Relaxed structures: Sc3CuAl2

In Sc3CuAl2, every Cu atom was replaced by Li or Ag. Each began in the structure of Sc3CuAl2, and the atoms and the lattice relaxed within its symmetry.

Sc3CuAl2 (P4/mmm), relaxed in r2SCAN (our DFT code):
{"group": "P4/mmm", "cell": {"a": 3.222, "c": 10.75}, "sites": [["Al", "2h", 0.5, 0.5, 0.1755], ["Cu", "1d", 0.5, 0.5, 0.5], ["Sc", "1a", 0, 0, 0], ["Sc", "2g", 0, 0, 0.3501]]}

Sc3CuAl2 (P4/mmm), relaxed in LDA (GPAW):
{"group": "P4/mmm", "cell": {"a": 3.143, "c": 10.64}, "sites": [["Al", "2h", 0.5, 0.5, 0.1757], ["Cu", "1d", 0.5, 0.5, 0.5], ["Sc", "1a", 0, 0, 0], ["Sc", "2g", 0, 0, 0.3501]]}

Sc3CuAl2 (P4/mmm), relaxed in r2SCAN+rVV10 (our DFT code):
{"group": "P4/mmm", "cell": {"a": 3.208, "c": 10.753}, "sites": [["Al", "2h", 0.5, 0.5, 0.1756], ["Cu", "1d", 0.5, 0.5, 0.5], ["Sc", "1a", 0, 0, 0], ["Sc", "2g", 0, 0, 0.3503]]}

Sc3CuAl2 (P4/mmm), relaxed in HSE06 (our DFT code):
{"group": "P4/mmm", "cell": {"a": 3.243, "c": 10.709}, "sites": [["Al", "2h", 0.5, 0.5, 0.1749], ["Cu", "1d", 0.5, 0.5, 0.5], ["Sc", "1a", 0, 0, 0], ["Sc", "2g", 0, 0, 0.3496]]}

Sc3CuAl2 (P4/mmm), relaxed in HISS (our DFT code):
{"group": "P4/mmm", "cell": {"a": 3.242, "c": 10.682}, "sites": [["Al", "2h", 0.5, 0.5, 0.1746], ["Cu", "1d", 0.5, 0.5, 0.5], ["Sc", "1a", 0, 0, 0], ["Sc", "2g", 0, 0, 0.3497]]}

Sc3LiAl2 (P4/mmm), relaxed in PBEsol (our DFT code):
{"group": "P4/mmm", "cell": {"a": 3.301, "c": 10.704}, "sites": [["Al", "2h", 0.5, 0.5, 0.1634], ["Li", "1d", 0.5, 0.5, 0.5], ["Sc", "1a", 0, 0, 0], ["Sc", "2g", 0, 0, 0.3199]]}

Sc3LiAl2 (P4/mmm), relaxed in LDA (GPAW):
{"group": "P4/mmm", "cell": {"a": 3.261, "c": 10.574}, "sites": [["Al", "2h", 0.5, 0.5, 0.1641], ["Li", "1d", 0.5, 0.5, 0.5], ["Sc", "1a", 0, 0, 0], ["Sc", "2g", 0, 0, 0.321]]}

Sc3LiAl2 (P4/mmm), relaxed in r2SCAN-L (VASP):
{"group": "P4/mmm", "cell": {"a": 3.322, "c": 10.666}, "sites": [["Al", "2h", 0.5, 0.5, 0.1633], ["Li", "1d", 0.5, 0.5, 0.5], ["Sc", "1a", 0, 0, 0], ["Sc", "2g", 0, 0, 0.32]]}

Sc3LiAl2 (P4/mmm), relaxed in r2SCAN+rVV10 (our DFT code):
{"group": "P4/mmm", "cell": {"a": 3.327, "c": 10.725}, "sites": [["Al", "2h", 0.5, 0.5, 0.1635], ["Li", "1d", 0.5, 0.5, 0.5], ["Sc", "1a", 0, 0, 0], ["Sc", "2g", 0, 0, 0.3203]]}

Sc3LiAl2 (P4/mmm), relaxed in HSE06 (our DFT code):
{"group": "P4/mmm", "cell": {"a": 3.34, "c": 10.705}, "sites": [["Al", "2h", 0.5, 0.5, 0.1625], ["Li", "1d", 0.5, 0.5, 0.5], ["Sc", "1a", 0, 0, 0], ["Sc", "2g", 0, 0, 0.3183]]}

Sc3LiAl2 (P4/mmm), relaxed in HISS (our DFT code):
{"group": "P4/mmm", "cell": {"a": 3.335, "c": 10.712}, "sites": [["Al", "2h", 0.5, 0.5, 0.1615], ["Li", "1d", 0.5, 0.5, 0.5], ["Sc", "1a", 0, 0, 0], ["Sc", "2g", 0, 0, 0.3177]]}

Sc3AgAl2 (P4/mmm), relaxed in PBEsol (our DFT code):
{"group": "P4/mmm", "cell": {"a": 3.231, "c": 10.955}, "sites": [["Ag", "1d", 0.5, 0.5, 0.5], ["Al", "2h", 0.5, 0.5, 0.1683], ["Sc", "1a", 0, 0, 0], ["Sc", "2g", 0, 0, 0.333]]}

Sc3AgAl2 (P4/mmm), relaxed in LDA (GPAW):
{"group": "P4/mmm", "cell": {"a": 3.19, "c": 10.851}, "sites": [["Ag", "1d", 0.5, 0.5, 0.5], ["Al", "2h", 0.5, 0.5, 0.1686], ["Sc", "1a", 0, 0, 0], ["Sc", "2g", 0, 0, 0.3337]]}

Sc3AgAl2 (P4/mmm), relaxed in r2SCAN-L (VASP):
{"group": "P4/mmm", "cell": {"a": 3.252, "c": 11.008}, "sites": [["Ag", "1d", 0.5, 0.5, 0.5], ["Al", "2h", 0.5, 0.5, 0.167], ["Sc", "1a", 0, 0, 0], ["Sc", "2g", 0, 0, 0.3296]]}

Sc3AgAl2 (P4/mmm), relaxed in r2SCAN+rVV10 (our DFT code):
{"group": "P4/mmm", "cell": {"a": 3.255, "c": 10.983}, "sites": [["Ag", "1d", 0.5, 0.5, 0.5], ["Al", "2h", 0.5, 0.5, 0.1686], ["Sc", "1a", 0, 0, 0], ["Sc", "2g", 0, 0, 0.3336]]}

Sc3AgAl2 (P4/mmm), relaxed in HSE06 (our DFT code):
{"group": "P4/mmm", "cell": {"a": 3.296, "c": 10.856}, "sites": [["Ag", "1d", 0.5, 0.5, 0.5], ["Al", "2h", 0.5, 0.5, 0.1669], ["Sc", "1a", 0, 0, 0], ["Sc", "2g", 0, 0, 0.331]]}

Sc3AgAl2 (P4/mmm), relaxed in HISS (our DFT code) (doubtful: it relaxed to a cell whose proportions differ from the given one's by over 8%):
{"group": "P4/mmm", "cell": {"a": 3.425, "c": 10.032}, "sites": [["Ag", "1d", 0.5, 0.5, 0.5], ["Al", "2h", 0.5, 0.5, 0.1637], ["Sc", "1a", 0, 0, 0], ["Sc", "2g", 0, 0, 0.3318]]}

Sc3AgAl2 (P4/mmm), held on the lattice of Sc3CuAl2, relaxed in r2SCAN (our DFT code):
{"group": "P4/mmm", "cell": {"a": 3.222, "c": 10.75}, "sites": [["Ag", "1d", 0.5, 0.5, 0.5], ["Al", "2h", 0.5, 0.5, 0.1673], ["Sc", "1a", 0, 0, 0], ["Sc", "2g", 0, 0, 0.3317]]}

Sc3AgAl2 (P4/mmm), held on the lattice of Sc3CuAl2, relaxed in PBEsol (our DFT code):
{"group": "P4/mmm", "cell": {"a": 3.188, "c": 10.717}, "sites": [["Ag", "1d", 0.5, 0.5, 0.5], ["Al", "2h", 0.5, 0.5, 0.1675], ["Sc", "1a", 0, 0, 0], ["Sc", "2g", 0, 0, 0.3321]]}

Sc3AgAl2 (P4/mmm), held on the lattice of Sc3CuAl2, relaxed in LDA (GPAW):
{"group": "P4/mmm", "cell": {"a": 3.143, "c": 10.641}, "sites": [["Ag", "1d", 0.5, 0.5, 0.5], ["Al", "2h", 0.5, 0.5, 0.1677], ["Sc", "1a", 0, 0, 0], ["Sc", "2g", 0, 0, 0.3326]]}

Sc3AgAl2 (P4/mmm), held on the lattice of Sc3CuAl2, relaxed in r2SCAN-L (VASP):
{"group": "P4/mmm", "cell": {"a": 3.211, "c": 10.719}, "sites": [["Ag", "1d", 0.5, 0.5, 0.5], ["Al", "2h", 0.5, 0.5, 0.1663], ["Sc", "1a", 0, 0, 0], ["Sc", "2g", 0, 0, 0.3291]]}

Sc3AgAl2 (P4/mmm), held on the lattice of Sc3CuAl2, relaxed in r2SCAN+rVV10 (our DFT code):
{"group": "P4/mmm", "cell": {"a": 3.209, "c": 10.752}, "sites": [["Ag", "1d", 0.5, 0.5, 0.5], ["Al", "2h", 0.5, 0.5, 0.1678], ["Sc", "1a", 0, 0, 0], ["Sc", "2g", 0, 0, 0.3327]]}

Sc3AgAl2 (P4/mmm), held on the lattice of Sc3CuAl2, relaxed in HSE06 (our DFT code):
{"group": "P4/mmm", "cell": {"a": 3.243, "c": 10.711}, "sites": [["Ag", "1d", 0.5, 0.5, 0.5], ["Al", "2h", 0.5, 0.5, 0.1662], ["Sc", "1a", 0, 0, 0], ["Sc", "2g", 0, 0, 0.3299]]}

Sc3AgAl2 (P4/mmm), held on the lattice of Sc3CuAl2, relaxed in HISS (our DFT code):
{"group": "P4/mmm", "cell": {"a": 3.241, "c": 10.687}, "sites": [["Ag", "1d", 0.5, 0.5, 0.5], ["Al", "2h", 0.5, 0.5, 0.1657], ["Sc", "1a", 0, 0, 0], ["Sc", "2g", 0, 0, 0.33]]}
